Relaxed structures: InGaN2

In InGaN2, every Ga atom was replaced by Al or Sc. Each began in the structure of InGaN2, and the atoms and the lattice relaxed within its symmetry.

InGaN2 (Cm), relaxed in PBEsol:
{"group": "Cm", "cell": {"a": 12.439, "b": 3.342, "c": 7.951, "beta": 104.95}, "sites": [["Ga", "2a", 0.118, 0, 0.2203], ["Ga", "2a", 0.2182, 0.5, 0.943], ["Ga", "2a", 0.2766, 0.5, 0.5536], ["In", "2a", 0.0626, 0, 0.6085], ["In", "2a", 0.387, 0, 0.2772], ["In", "2a", 0.4407, 0, 0.8899], ["N", "2a", 0.0288, 0.5, 0.1648], ["N", "2a", 0.0771, 0.5, 0.7749], ["N", "2a", 0.1915, 0, 0.4722], ["N", "2a", 0.23, 0, 0.0823], ["N", "2a", 0.3312, 0.5, 0.8095], ["N", "2a", 0.3983, 0.5, 0.4438]]}

InAlN2 (Cm), relaxed in PBEsol:
{"group": "Cm", "cell": {"a": 12.3, "b": 3.295, "c": 7.823, "beta": 104.79}, "sites": [["Al", "2a", 0.1192, 0, 0.2204], ["Al", "2a", 0.2173, 0.5, 0.9444], ["Al", "2a", 0.2758, 0.5, 0.553], ["In", "2a", 0.0642, 0, 0.6075], ["In", "2a", 0.3867, 0, 0.2767], ["In", "2a", 0.439, 0, 0.8888], ["N", "2a", 0.0334, 0.5, 0.1676], ["N", "2a", 0.0793, 0.5, 0.7787], ["N", "2a", 0.1949, 0, 0.4686], ["N", "2a", 0.2276, 0, 0.0791], ["N", "2a", 0.3258, 0.5, 0.8068], ["N", "2a", 0.3969, 0.5, 0.4483]]}

InScN2 (Cm), relaxed in PBEsol:
{"group": "Cm", "cell": {"a": 12.464, "b": 3.538, "c": 8.221, "beta": 102.81}, "sites": [["In", "2a", 0.0579, 0, 0.6106], ["In", "2a", 0.3858, 0, 0.2781], ["In", "2a", 0.4413, 0, 0.8897], ["N", "2a", 0.0226, 0.5, 0.1507], ["N", "2a", 0.0771, 0.5, 0.7625], ["N", "2a", 0.1899, 0, 0.4772], ["N", "2a", 0.2337, 0, 0.0909], ["N", "2a", 0.3436, 0.5, 0.8155], ["N", "2a", 0.4036, 0.5, 0.4315], ["Sc", "2a", 0.1096, 0, 0.2248], ["Sc", "2a", 0.2196, 0.5, 0.9506], ["Sc", "2a", 0.2754, 0.5, 0.5578]]}

InScN2 (Cm), held on the lattice of InGaN2, relaxed in PBEsol:
{"group": "Cm", "cell": {"a": 12.439, "b": 3.342, "c": 7.951, "beta": 104.95}, "sites": [["In", "2a", 0.0622, 0, 0.6077], ["In", "2a", 0.3858, 0, 0.2748], ["In", "2a", 0.4432, 0, 0.8857], ["N", "2a", 0.0176, 0.5, 0.1528], ["N", "2a", 0.0753, 0.5, 0.7667], ["N", "2a", 0.189, 0, 0.4779], ["N", "2a", 0.2308, 0, 0.0941], ["N", "2a", 0.3415, 0.5, 0.8171], ["N", "2a", 0.4049, 0.5, 0.4363], ["Sc", "2a", 0.1093, 0, 0.2224], ["Sc", "2a", 0.2213, 0.5, 0.9486], ["Sc", "2a", 0.2792, 0.5, 0.5559]]}
